Crystal record: Tl3AlGa2S3Se3 (Cm)

This crystal was built from InGaSSe (R3m; itself made from InSe by substitution) by replacing 33.3% of the Ga by Al in an ordered pattern, then replacing In by Tl.

r2SCAN+D3(BJ): meta-GGA DFT (our DFT code), gave the structure
HSE06: hybrid DFT (our DFT code), at the r2SCAN+D3(BJ) geometry
rVV10: plane-wave DFT (our DFT code), relaxed for itself

Computing times, on virtual CPUs of a shared Intel Xeon (Granite Rapids) server
Method | k-points | One run
r2SCAN+D3(BJ) (our DFT code) | 6×6×4 | 3.3 min on 4 CPUs
r2SCAN+D3(BJ) (VASP) | 6×6×4 | not given
rVV10 (our DFT code) | 6×6×4 | 3.8 min on 2 CPUs
r2SCAN (our DFT code) | 6×6×4 | 5.4 min on 1 CPU
HSE06 (our DFT code) | 3×3×2 | 4.4 min on 2 CPUs
One run is the wall time to compute the 12-atom cell from scratch, at fixed geometry with those k-points, plus any analysis of its bands, orbitals and charges, which differs between methods.

Spin-orbit coupling is left out of the properties listed below, though the crystal holds Tl. The formation energy's elemental references include the S8 molecule.

The crystal is monoclinic (Cm). Its primitive cell in extended XYZ format, in Å:
12
Lattice="5.7314 -3.309 0.0001 0.0004 -6.6174 0.0001 1.9103 -1.1029 -8.1259" pbc="T T T"
S 3.819 -2.207 -7.131
S 5.732 -5.513 -7.131
S 1.911 -5.515 -7.126
Al 5.732 -7.721 -7.888
Ga 1.911 -7.718 -8.109
Ga 3.819 -4.413 -8.109
Se 5.681 -7.691 -4.027
Se 1.962 -7.691 -4.022
Se 3.821 -4.471 -4.022
Tl 3.82 -6.617 -2.396
Tl 5.732 -3.31 -2.6
Tl 1.912 -3.309 -2.6

Property | r2SCAN+D3(BJ) | HSE06 | rVV10
Band gap (eV) | 0.56 | 0.93 | n/a
Formation energy (eV/atom) | −0.504 | n/a | −0.402
Volume per atom (Å³) | 25.68 | n/a | 26.90
Harmonic-mean electron mass (m_e) | 0.127 | n/a | n/a

In r2SCAN+D3(BJ) the gap is direct; the valence edge is mainly Se p. LDA in the program VASP disagrees on the band gap, giving 0.11 eV.

At 0 K, the machine-learned potential PET-MAD-S 1.6+D3(BJ) finds no imaginary vibration in a supercell of 48 atoms.